Relaxed structures: MgCd4Zn2Te7

In MgCd4Zn2Te7, one Zn atom in 4 (site 1 of 2) was replaced by Al or Hg. All runs used one cell of 28 atoms, in which the atoms and the lattice relaxed.

Al substituting for Zn (site 1 of 2) in MgCd4Zn2Te7 (Imm2), 1 in 4, relaxed in r2SCAN:
28
Lattice="4.5663 4.5712 0 4.5663 -4.5712 0 -2.2832 -2.2856 -22.4472" pbc="T T T"
Mg 2.283 -2.286 -22.307
Mg 2.283 2.286 -22.305
Te 0.001 -2.286 -20.687
Te 4.566 -2.285 -20.687
Zn 0 0 -19.252
Zn 4.566 0 -19.252
Te 2.283 -4.574 -17.818
Te 2.283 0.003 -17.818
Cd 2.283 -2.286 -16.156
Cd 2.283 2.286 -16.142
Te 0.006 -2.286 -14.457
Te 4.56 -2.286 -14.457
Cd 0 0 -12.801
Cd 4.566 0 -12.801
Te 2.283 -0.005 -11.081
Te 6.85 0.005 -11.081
Al 2.283 2.286 -9.651
Zn 2.283 -2.286 -9.648
Te 4.563 -2.286 -8.21
Te 4.569 2.286 -8.21
Cd 0 0 -6.495
Cd 4.566 0 -6.495
Te 2.283 -0.007 -4.834
Te 6.849 0.007 -4.834
Cd 2.283 2.286 -3.154
Cd 2.283 -2.286 -3.138
Te 4.57 -2.286 -1.47
Te 4.562 2.286 -1.47

Al substituting for Zn (site 1 of 2) in MgCd4Zn2Te7 (Imm2), 1 in 4, relaxed in PBEsol:
28
Lattice="4.5235 4.5302 0 4.5234 -4.5301 0 -2.2617 -2.2651 -22.2784" pbc="T T T"
Mg 2.262 -2.265 -22.141
Mg 2.262 2.265 -22.139
Te 0.001 -2.266 -20.511
Te 4.523 -2.265 -20.511
Zn 0 0 -19.093
Zn 4.523 0 -19.092
Te 2.262 -4.532 -17.67
Te 2.261 0.002 -17.67
Cd 2.262 -2.265 -16.025
Cd 2.262 2.265 -16.016
Te 0.004 -2.265 -14.348
Te 4.519 -2.265 -14.348
Cd 0 0 -12.713
Cd 4.523 0 -12.712
Te 2.262 -0.016 -11.011
Te 6.785 0.016 -11.011
Zn 2.262 -2.265 -9.578
Al 2.262 2.265 -9.582
Te 4.509 -2.265 -8.14
Te 4.538 2.265 -8.14
Cd 0 0 -6.444
Cd 4.523 0 -6.445
Te 2.262 -0.006 -4.802
Te 6.785 0.006 -4.802
Cd 2.262 -2.265 -3.128
Cd 2.262 2.265 -3.142
Te 4.527 -2.265 -1.481
Te 4.52 2.266 -1.481

Hg substituting for Zn (site 1 of 2) in MgCd4Zn2Te7 (Imm2), 1 in 4, relaxed in r2SCAN:
28
Lattice="4.5521 4.5561 0 4.5521 -4.5561 0 -2.2761 -2.2781 -22.6475" pbc="T T T"
Mg 2.276 -2.278 -22.498
Mg 2.276 2.278 -22.502
Te -0.002 -2.276 -20.872
Te 4.555 -2.28 -20.872
Zn 0 0 -19.429
Zn 4.552 0 -19.432
Te 2.275 -4.546 -17.998
Te 2.277 -0.01 -17.998
Cd 2.276 -2.278 -16.294
Cd 2.276 2.278 -16.339
Te -0.018 -2.278 -14.637
Te 4.571 -2.278 -14.637
Cd 0 0 -12.96
Cd 4.552 0 -12.961
Te 2.276 -4.443 -11.282
Te 2.276 -0.113 -11.282
Zn 2.276 -2.278 -9.732
Hg 2.276 2.278 -9.735
Te 4.44 -2.278 -8.181
Te 4.664 2.278 -8.181
Cd 0 0 -6.506
Cd 4.552 0 -6.506
Te 2.276 0.02 -4.826
Te 6.828 -0.02 -4.826
Cd 2.276 -2.278 -3.176
Cd 2.276 2.278 -3.125
Te 4.539 -2.277 -1.463
Te 4.565 2.277 -1.463

Hg substituting for Zn (site 1 of 2) in MgCd4Zn2Te7 (Imm2), 1 in 4, relaxed in PBEsol:
28
Lattice="4.5116 4.5159 0 4.5116 -4.516 0 -2.2558 -2.258 -22.4412" pbc="T T T"
Mg 2.256 -2.258 -22.295
Mg 2.256 2.258 -22.301
Te -0.003 -2.256 -20.663
Te 4.514 -2.26 -20.663
Zn 0 0 -19.236
Zn 4.512 0 -19.239
Te 2.255 -4.505 -17.817
Te 2.257 -0.011 -17.817
Cd 2.256 2.258 -16.178
Cd 2.256 -2.258 -16.133
Te -0.018 -2.258 -14.497
Te 4.53 -2.258 -14.497
Cd 0 0 -12.841
Cd 4.512 0 -12.841
Te 2.256 -4.408 -11.182
Te 2.256 -0.108 -11.182
Zn 2.256 -2.258 -9.647
Hg 2.256 2.258 -9.648
Te 4.403 -2.258 -8.109
Te 4.62 2.258 -8.109
Cd 0 0 -6.454
Cd 4.512 0 -6.453
Te 2.256 0.021 -4.794
Te 6.768 -0.021 -4.794
Cd 2.256 -2.258 -3.167
Cd 2.256 2.258 -3.111
Te 4.497 -2.256 -1.475
Te 4.526 2.256 -1.475

Hg substituting for Zn (site 1 of 2) in MgCd4Zn2Te7 (Imm2), 1 in 4, relaxed in HSE06:
28
Lattice="4.5599 4.5627 0 4.5599 -4.5627 0 -2.28 -2.2814 -22.6682" pbc="T T T"
Mg 2.28 -2.281 -22.528
Mg 2.28 2.281 -22.532
Te -0.002 -2.28 -20.906
Te 4.562 -2.283 -20.906
Zn 0 0 -19.451
Zn 4.56 0 -19.453
Te 2.279 -4.555 -18.005
Te 2.28 -0.008 -18.005
Cd 2.28 -2.281 -16.307
Cd 2.28 2.281 -16.342
Te -0.015 -2.281 -14.646
Te 4.575 -2.281 -14.646
Cd 0 0 -12.971
Cd 4.56 0 -12.971
Te 2.28 -4.463 -11.292
Te 2.28 -0.1 -11.292
Zn 2.28 -2.281 -9.739
Hg 2.28 2.281 -9.74
Te 4.46 -2.281 -8.183
Te 4.66 2.281 -8.183
Cd 0 0 -6.508
Cd 4.56 0 -6.507
Te 2.28 0.016 -4.83
Te 6.84 -0.016 -4.83
Cd 2.28 -2.281 -3.175
Cd 2.28 2.281 -3.135
Te 4.55 -2.28 -1.471
Te 4.57 2.28 -1.471
